Trigonal Al3B5Sb5As3 from first principles

This crystal was built from Al3B5P5As3 (P3m1; itself made from BP by substitution) by replacing P by Sb.

Structure relaxed by r2SCAN in the program VASP. Relaxed separately: PBEsol (GPAW), the machine-learned potential PET-OMAD-S and LDA (VASP).

Computing times, on virtual CPUs of a shared Intel Xeon server
Method | k-points | One run
r2SCAN (VASP) | 10×10×1 | not given
r2SCAN (GPAW) | 10×10×1 | 12 min on 8 CPUs
PBEsol (GPAW) | 10×10×1 | 4.6 min on 8 CPUs
LDA (VASP) | 10×10×1 | not given
TPSS (VASP) | 10×10×1 | not given
mBEEF (VASP) | 10×10×1 | not given
HSE06 (VASP) | 10×10×1 | not given
N12-SX (VASP) | 10×10×1 | not given
PET-OMAD-S | n/a | under 1 s on 1 CPU
One run is the wall time to compute the 16-atom cell from scratch, at fixed geometry with those k-points, plus any analysis of its bands, orbitals and charges, which differs between methods. HSE06 (VASP) takes its exact exchange from every second k-point along each axis. N12-SX (VASP) takes its exact exchange from every second k-point along each axis.

The density of states is a broadened average over interpolated bands, and can be 20% or more from the value at the Fermi level itself.

The crystal is trigonal (P3m1). Its primitive cell in extended XYZ format, in Å:
16
Lattice="3.7946 0 0 -1.8973 3.2862 0 0 0 25.8954" pbc="T T T"
B 1.897 1.095 2.953
B 0 2.191 0.221
B 0 2.191 6.011
B 1.897 1.095 16.382
B 1.897 1.095 23.371
Al 1.897 1.095 9.058
Al 0 2.191 12.961
Al 0 2.191 19.951
Sb 1.897 1.095 5.252
Sb 1.897 1.095 11.699
Sb 1.897 1.095 18.669
Sb 0 2.191 15.635
Sb 0 2.191 22.615
As 0 2.191 2.316
As 0 2.191 8.123
As 1.897 1.095 25.472

At 0 K, PET-OMAD-S finds no imaginary vibration in a supercell of 64 atoms. In r2SCAN it is unstable against its elements.

Method | Formation energy (eV/atom) | Volume per atom (Å³) | Bulk modulus (GPa) | Density of states within 0.4 eV of E_F (states/eV per atom)
r2SCAN | 0.217 | 20.18 | n/a | 0.13
PBEsol | 0.278 | 19.70 | n/a | 0.17
PET-OMAD-S | 0.264 | 19.69 | 80 | n/a
LDA | 0.287 | 19.48 | n/a | 0.17

It has no band gap in r2SCAN. It has none in HSE06 or N12-SX either.